Relaxed structures: Li2Si2O5

In Li2Si2O5, a fraction x of the Si atoms was replaced by Ge. Every composition used one cell of 18 atoms with 4 of these sites, and the atoms and the lattice relaxed.

Li4SiGe3O10 (P1), relaxed in LDA (VASP):
18
Lattice="-2.9127 -7.5098 0.0241 -2.9294 7.5164 -0.0302 -0.005 0.0179 -4.8525" pbc="T T T"
O -4.968 -0.992 -4.794
O -0.95 1.093 -4.803
O -2.272 -2.019 -4.654
O -3.478 1.998 -4.615
Ge -1.994 -2.167 -2.908
Li -4.998 -0.817 -2.912
Li -0.865 0.895 -2.916
Ge -3.807 2.198 -2.883
O -4.305 3.802 -2.458
O -0.977 -0.921 -2.369
O -4.895 1.003 -2.367
O -3.642 -2.059 -2.229
O -2.227 2.013 -2.083
Ge -3.908 -2.225 -0.481
Li -0.923 -0.769 -0.485
Li -4.962 0.844 -0.473
Si -1.97 2.177 -0.458
O -1.493 3.68 -0.086

Li2Ge2O5 (Ccc2), relaxed in LDA (VASP):
{"group": "Ccc2", "cell": {"a": 5.874, "b": 15.184, "c": 4.896}, "sites": [["Ge", "8d", 0.1617, 0.3544, 0.4031], ["Li", "8d", 0.15, 0.0548, 0.8993], ["O", "4c", 0.25, 0.25, 0.5015], ["O", "8d", 0.1167, 0.3658, 0.0463], ["O", "8d", 0.1585, 0.0656, 0.5141]]}
